Relaxed structures: InAlSb2

One point defect at a time was put into InAlSb2: Al-on-In antisite; In interstitial. The perfect cell has 36 atoms. Its lattice was held, and the atoms relaxed.

A neutral Al-on-In antisite in InAlSb2 (P3m1), 36-atom cell, relaxed in r2SCAN (VASP):
{"group": "R3m", "cell": {"a": 13.459, "c": 22.209}, "sites": [["Al", "3a", 0, 0, 0.1112], ["Al", "9b", 0.2208, 0.1104, 0.2762], ["Al", "9b", 0.221, 0.1105, 0.9457], ["Al", "9b", 0.2222, 0.4444, 0.2776], ["In", "3a", 0, 0, 0.4455], ["In", "3a", 0, 0, 0.7788], ["In", "18c", 0.0003, 0.3324, 0.112], ["Sb", "3a", 0, 0, 0.2341], ["Sb", "3a", 0, 0, 0.5734], ["Sb", "3a", 0, 0, 0.9066], ["Sb", "9b", 0.2132, 0.1066, 0.0672], ["Sb", "9b", 0.2215, 0.1108, 0.3973], ["Sb", "9b", 0.2222, 0.4443, 0.3983], ["Sb", "18c", 0.0007, 0.3335, 0.5736]]}

A neutral In interstitial in InAlSb2 (P3m1), 36-atom cell, relaxed in r2SCAN (VASP):
{"group": "R3m", "cell": {"a": 13.459, "c": 22.209}, "sites": [["Al", "9b", 0.1042, 0.5521, 0.7178], ["Al", "9b", 0.1109, 0.2218, 0.7213], ["Al", "9b", 0.1111, 0.2222, 0.3863], ["In", "3a", 0, 0, 0.1076], ["In", "9b", 0.2144, 0.1072, 0.5578], ["In", "9b", 0.222, 0.4439, 0.554], ["In", "9b", 0.222, 0.444, 0.8874], ["Sb", "9b", 0.1029, 0.5514, 0.8412], ["Sb", "9b", 0.1108, 0.5554, 0.1732], ["Sb", "9b", 0.1111, 0.5556, 0.508], ["Sb", "9b", 0.2179, 0.109, 0.3479], ["Sb", "9b", 0.2203, 0.4405, 0.6816], ["Sb", "9b", 0.2217, 0.1108, 0.6848]]}

A neutral In interstitial in InAlSb2 (P3m1), 36-atom cell, relaxed in PBEsol (VASP):
{"group": "R3m", "cell": {"a": 13.409, "c": 22.09}, "sites": [["Al", "9b", 0.1037, 0.5519, 0.3874], ["Al", "9b", 0.1111, 0.2221, 0.056], ["Al", "9b", 0.1111, 0.2222, 0.3915], ["In", "3a", 0, 0, 0.7788], ["In", "9b", 0.2134, 0.1067, 0.2282], ["In", "9b", 0.2217, 0.1108, 0.8902], ["In", "9b", 0.222, 0.444, 0.2244], ["Sb", "9b", 0.1016, 0.5508, 0.5111], ["Sb", "9b", 0.1104, 0.5552, 0.8434], ["Sb", "9b", 0.1109, 0.5555, 0.1786], ["Sb", "9b", 0.2174, 0.1087, 0.0175], ["Sb", "9b", 0.2206, 0.4412, 0.352], ["Sb", "9b", 0.2215, 0.1108, 0.3552]]}
